Orthorhombic HfSn2SiO8 from first principles

HfSn2SiO8 was derived from Sn3SiO8 (Imm2; itself made from SnO2 by substitution) by replacing 33.3% of the Sn by Hf in an ordered pattern, then rearranging the Si and Sn atoms into a pattern of space group Pmm2.

Structure relaxed by HSE06 in the program VASP. Relaxed separately: r2SCAN (VASP).

Computing times, on virtual CPUs of a shared Intel Xeon server
Method | k-points | One run
HSE06 (VASP) | 2×2×2 | 20 min on 16 CPUs
r2SCAN (VASP) | 3×3×3 | 3 min on 4 CPUs
mBJ (VASP) | 3×3×3 | 4.9 min on 2 CPUs
r2SCAN-L (VASP) | 3×3×3 | 3.2 min on 2 CPUs
One run is the wall time to compute the 24-atom cell from scratch, at fixed geometry with those k-points, plus any analysis of its bands, orbitals and charges, which differs between methods. Semilocal runs correct the energies, forces and stresses of HSE06 (VASP) for a coarse k-mesh, and a single run's time leaves them out.

A machine-learned potential finds that this structure, once disturbed, distorts and gains at least 11 meV per atom. The HSE06 k-mesh is coarse, which can put its gap about 0.1 eV off.

data_HfSn2SiO8
_symmetry_space_group_name_H-M 'Pmm2'
_symmetry_Int_Tables_number 25
_cell_length_a 6.528
_cell_length_b 6.621
_cell_length_c 6.148
_cell_angle_alpha 90
_cell_angle_beta 90
_cell_angle_gamma 90
loop_
_atom_site_label
_atom_site_fract_x
_atom_site_fract_y
_atom_site_fract_z
O1 0.3211 0.5 0.7841
O2 0.2173 0 0.249
O3 0.5 0.1859 0.4709
O4 0 0.3015 0.0003
O5 0.3166 0.5 0.2212
O6 0.1952 0 0.7455
O7 0.5 0.1931 0.0252
O8 0 0.3085 0.4995
Si1 0.5 0.5 0.0087
Sn1 0 0 0.4924
Hf1 0 0 0.0058
Hf2 0.5 0.5 0.4963
Si2 0.5 0 0.2502
Sn2 0 0.5 0.7572
Sn3 0 0.5 0.2433
Sn4 0.5 0 0.7546

Band gap (eV): HSE06 gives 3.79, r2SCAN gives 2.62
Formation energy (eV/atom): HSE06 gives −2.364, r2SCAN gives −2.520
Volume per atom (Å³): HSE06 gives 11.07, r2SCAN gives 11.14
Harmonic-mean electron mass (m_e): r2SCAN gives 0.323

In HSE06 the gap is direct in this ordered cell; the valence edge is mainly O p; the conduction edge is mainly Sn s and O s.

At 0 K, the machine-learned potential SevenNet-0 finds it unstable, with imaginary vibration at the zone centre (down to 302i cm⁻¹). In HSE06 another ordering, of space group Pmmn, lies 39 meV/atom lower.